TaNi5 (Cmmm)

TaNi5 was derived from WNi5 (Cmmm) by replacing W by Ta.

How was it computed?
Structure relaxed by r2SCAN in our DFT code. Relaxed separately: the hybrid HSE06 (our DFT code), PBEsol (our DFT code) and the machine-learned potential MACE-MPA-0.

Computing times, on virtual CPUs of a shared AMD EPYC server
Method | k-points | One run
r2SCAN (our DFT code) | 11×11×10 | 67 s on 1 CPU
r2SCAN (VASP) | 11×11×10 | not given
PBEsol (our DFT code) | 11×11×10 | 65 s on 1 CPU
OFR2 (VASP) | 11×11×10 | not given
r2SCAN+rVV10 (our DFT code) | 11×11×10 | 47 s on 1 CPU
HISS (our DFT code) | 9×9×8 | 54 s on 6 CPUs
HSE06 (our DFT code) | 9×9×8 | 52 s on 6 CPUs
MACE-MPA-0 | n/a | under 1 s on 1 CPU
PBEsol+DMFT (w2dynamics) | 12×12×12 | not given
One run is the wall time to compute the 6-atom cell from scratch, at fixed geometry with those k-points, plus any analysis of its bands, orbitals and charges, which differs between methods. DMFT's k-points and times are for primitive cells, which can have fewer atoms, and one run covers its bands and all the iterations of its loop.

The properties listed below are for a state with no moment on Ni. HSE06 tends to make a metal's bands too wide and its moments too large, so a GGA is often nearer to measurement. The density of states is a broadened average over interpolated bands, and can be 20% or more from the value at the Fermi level itself.

Where are the atoms?
{"space_group": "Cmmm (No. 65)", "abc_angstrom": [3.596, 10.605, 3.615], "angles": [90, 90, 90], "sites": [["Ni", "2c", 0, 0.5, 0.5], ["Ni", "4i", 0, 0.3329, 0], ["Ni", "4j", 0, 0.171, 0.5], ["Ta", "2a", 0, 0, 0]]}

What does the calculation predict?
Property | Method and value
Formation energy (eV/atom) | r2SCAN gives −0.198, HSE06 gives −0.123, PBEsol gives −0.255, MACE-MPA-0 gives −0.253
Volume per atom (Å³) | r2SCAN gives 11.49, HSE06 gives 11.48, PBEsol gives 11.40, MACE-MPA-0 gives 11.93
Bulk modulus (GPa) | PBEsol gives 237, MACE-MPA-0 gives 212
Density of states at E_F (states/eV per atom) | r2SCAN gives 0.80, HSE06 gives 0.44, PBEsol gives 0.81
Shear modulus (GPa) | PBEsol gives 101, MACE-MPA-0 gives 97
Debye temperature from elasticity (K) | PBEsol gives 439, MACE-MPA-0 gives 432
Highest phonon at Γ (cm⁻¹) | r2SCAN gives 275, PBEsol gives 277, MACE-MPA-0 gives 248

It has no band gap in r2SCAN, and the states at the Fermi level are mainly Ni d. It has none in HISS or HSE06 either. Dynamical mean-field theory (PBEsol+DMFT in w2dynamics; U = 8.5 eV and J = 0.93 eV on Ni d) describes the paramagnet at 600 K. Such results depend on U and J. The paramagnet is a Fermi liquid. It has a mass enhancement of 1.4 and no large unscreened d moment.

What is known of its stability?
At 0 K, r2SCAN finds no imaginary vibration at the zone centre.